Sc3Sb2Te (C2/c)

This crystal was derived from Sc3Sb2Te (Immm) by rearranging the Sb and Te atoms into a pattern of space group C2/c.

Structure relaxed by r2SCAN in the program VASP. Relaxed separately: PBEsol (VASP) and the machine-learned potential MACE-MPA-0.

Computing times, on virtual CPUs of a shared Intel Xeon server
Method | k-points | One run
r2SCAN (VASP) | 5×4×5 | 4.3 min on 6 CPUs
PBEsol (VASP) | 5×4×5 | 3.5 min on 2 CPUs
SCAN+rVV10 (VASP) | 5×4×5 | 11 min on 2 CPUs
MACE-MPA-0 | n/a | under 1 s on 1 CPU
One run is the wall time to compute the 12-atom cell from scratch, at fixed geometry with those k-points, plus any analysis of its bands, orbitals and charges, which differs between methods.

The density of states is a broadened average over interpolated bands, and can be 20% or more from the value at the Fermi level itself.

The crystal is monoclinic (C2/c). Its primitive cell in extended XYZ format, in Å:
12
Lattice="4.166 5.8909 0.0003 4.1616 -5.8877 0.0003 -2.0826 -2.9454 -6.2539" pbc="T T T"
Sc 6.19 -2.996 -6.211
Sc 2.136 -2.89 -6.211
Sc 2.026 -2.998 -2.127
Sc 2.138 2.999 -2.127
Sc 0 0 -4.169
Sc 4.164 0.002 -4.169
Sb 4.163 -2.943 -4.131
Sb -0.001 -2.945 -4.207
Sb 6.246 0.002 -2.09
Sb 2.082 0.001 -6.247
Te 2.082 0.001 -2.057
Te 4.163 -2.943 -0.027

At 0 K, MACE-MPA-0 finds no imaginary vibration at the zone centre.

Method | Formation energy (eV/atom) | Volume per atom (Å³) | Bulk modulus (GPa) | Density of states within 0.4 eV of E_F (states/eV per atom)
r2SCAN | −1.220 | 25.56 | n/a | 0.44
PBEsol | −1.075 | 24.50 | n/a | 0.43
MACE-MPA-0 | −1.036 | 25.67 | 63 | n/a

It has no band gap in r2SCAN, and the states at the Fermi level are mainly Sc d.